Crystal record: V2CuSi4 (Cmcm)

The starting structure is that of Hf2CuSi4 (Cmcm), with Hf replaced by V.

VASP relaxed the atoms and the lattice in PBE, with PBE PAW potentials (Si, V_pv, Cu), a 520 eV cutoff, Gaussian smearing of 0.1 eV and 8×8×8 k-points along the computed cell's own vectors. The spins are collinear and spin–orbit coupling is left out, so no moment has an orbital part. An atom's moment is the part within a sphere round it, so the atoms' moments needn't add up to the cell's.

Computing times, on virtual CPUs of a shared server
Method | k-points | Work | Runs | Total CPU time
PBE (VASP) | 8×8×8 | 1 cell of 14 atoms, relaxed | 8 | 10 h
A total includes any relaxation, mostly from another method's geometry, and further runs for band edges, spin states, other properties or references, whose cells and meshes can differ.

The PBE formation energy is against the pure elements, each relaxed by the same method, and has no fitted corrections. In a test on known compounds, such values lay typically 0.05 eV per atom from measured enthalpies, and over 0.18 in one case of ten. It doesn't show whether the crystal is stable against other compounds.

Property | Method and value
Net spin moment of the 14-atom cell | PBE gives 0.00 μB
Formation energy | PBE gives −0.313 eV/atom
Volume | PBE gives 12.96 Å³ per atom

In PBE the state given has no atom with a moment of 0.1 μB or more, and no gap or one of under 0.1 eV. Its spins started with sizes of 2.5 μB on V. The crystal was first relaxed from a start with parallel spins, and two other patterns of signs were then tried at that geometry. Both ended with much the same moments as the first. An order that wasn't tried may lie lower. The relaxation kept the symmetry of the atoms and their starting spins. Any distortions of under 0.02 Å were then averaged out.

The crystal is orthorhombic, Cmcm (No. 63), with a = 3.453 Å, b = 29.765 Å, c = 3.530 Å. These and the sites are of the conventional cell, and the computed one has 14 atoms.

Element | Site | Position | Spin moment in PBE (μB)
Si | 4c | 0, 0.4728, 1/4 | 0.00
Si | 4c | 0, 0.6097, 1/4 | 0.00
Si | 4c | 0, 0.1085, 3/4 | 0.00
Si | 4c | 0, 0.1936, 1/4 | 0.00
V | 4c | 0, 0.0456, 1/4 | 0.00
V | 4c | 0, 0.3294, 1/4 | 0.00
Cu | 4c | 0, 0.2494, 3/4 | 0.00